Relaxed structures: Ni3Al4

Films of Ni3Al4 with (001) faces were cut to different thicknesses. Each has the bulk's composition, and bare surfaces. The in-plane lattice was held at the bulk's, and all atoms relaxed.

The (001) surface of Ni3Al4 (C2/m), 4.5 Å film, relaxed in PBEsol (GPAW):
7
Lattice="3.844 0 0 -1.922 5.6446 0 0 0 15.9581" pbc="T T F"
Ni 1.922 2.172 6.548
Al 0 3.56 6.748
Al 0 0.747 7.02
Ni 1.922 4.199 7.979
Al 1.922 2.006 8.938
Al 0 4.838 9.21
Ni 0 0.581 9.41

The (001) surface of Ni3Al4 (C2/m), 9.1 Å film, relaxed in PBEsol (GPAW):
14
Lattice="3.844 0 0 -1.922 5.6446 0 0 0 20.4833" pbc="T T F"
Ni 1.922 2.183 6.533
Al 0 3.597 6.716
Al 0 0.74 6.987
Ni 1.922 4.209 7.907
Al 1.922 1.997 8.899
Al 0 4.691 9.31
Ni 0 0.525 9.443
Ni 1.922 0.782 11.04
Al 0 2.261 11.173
Al 1.922 4.955 11.584
Ni 1.922 2.743 12.577
Al 1.922 0.567 13.497
Al 0 3.354 13.767
Ni 1.922 4.769 13.95

The (001) surface of Ni3Al4 (C2/m), 13.6 Å film, relaxed in PBEsol (GPAW):
21
Lattice="3.844 0 0 -1.922 5.6446 0 0 0 25.0085" pbc="T T F"
Ni 1.922 2.18 6.526
Al 0 3.592 6.704
Al 0 0.746 6.997
Ni 1.922 4.205 7.884
Al 1.922 2.004 8.9
Al 0 4.702 9.28
Ni 0 0.524 9.443
Ni 1.922 0.775 11.028
Al 0 2.254 11.176
Al 1.922 4.937 11.562
Ni 1.922 2.753 12.504
Al 1.922 0.569 13.447
Al 0 3.251 13.833
Ni 1.922 4.731 13.981
Ni 0 4.982 15.565
Al 0 0.804 15.728
Al 1.922 3.502 16.108
Ni 1.922 1.301 17.125
Al 0 4.76 18.012
Al 0 1.914 18.304
Ni 1.922 3.326 18.482
